Crystal record: Fe3C2 (Cmcm)

Fe3C2 was built from Cr3C2 (Cmcm) by replacing Cr by Fe.

Our DFT code relaxed the cell in PBEsol, with our DFT code's soft PAW datasets, plane waves to 420 eV, Gaussian smearing of 0.1 eV. That geometry also served for r2SCAN (VASP). A copy was also relaxed with the machine-learned potential SevenNet-l3i5.

Computing times, on virtual CPUs of a shared AMD EPYC server
Method | k-points | One run
PBEsol (our DFT code) | 12×12×5 | 1.7 min on 1 CPU
r2SCAN (VASP) | 12×12×5 | not given
HISS (our DFT code) | 11×11×5 | 62 s on 16 CPUs
SevenNet-l3i5 | n/a | 1.2 s on 1 CPU
One run is the wall time to compute the 10-atom cell from scratch, at fixed geometry with those k-points, plus any analysis of its bands, orbitals and charges, which differs between methods.

The formation energy's elemental references include diamond-cubic C. The density of states is a broadened average over interpolated bands, and can be 20% or more from the value at the Fermi level itself. Bulk Fe3C2 was computed with parallel spins. At its relaxed geometry under PBEsol, the lower of two antiparallel starts ends about 55 meV per magnetic atom higher, and no other order was tried.

The crystal is orthorhombic (Cmcm). Its primitive cell in POSCAR format:
Fe3C2
1.0
1.385 -4.4717 0
1.385 4.4717 0
0 0 6.6819
C Fe
4 6
Direct
0 0 0
0 0 0.5
0.2535 0.7465 0.25
0.7465 0.2535 0.75
0.8961 0.1039 0.25
0.1039 0.8961 0.75
0.6415 0.3585 0.0693
0.3585 0.6415 0.9307
0.3585 0.6415 0.5693
0.6415 0.3585 0.4307

Property | PBEsol | SevenNet-l3i5 | r2SCAN
Formation energy (eV/atom) | 0.074 | 0.046 | n/a
Spin moment per atom (μB) | 0.76 | n/a | 0.81
Volume per atom (Å³) | 8.28 | 8.61 | n/a
Bulk modulus (GPa) | n/a | 283 | n/a
Density of states at E_F (states/eV per atom) | 0.64 | n/a | 0.50

It has no band gap in PBEsol, and the states at the Fermi level are mainly Fe d. The hybrid HSE06 in our DFT code has no result, as its electronic state failed the program's own checks.

At 0 K, SevenNet-l3i5 finds no imaginary vibration in a supercell of 80 atoms. In PBEsol it is unstable against its elements.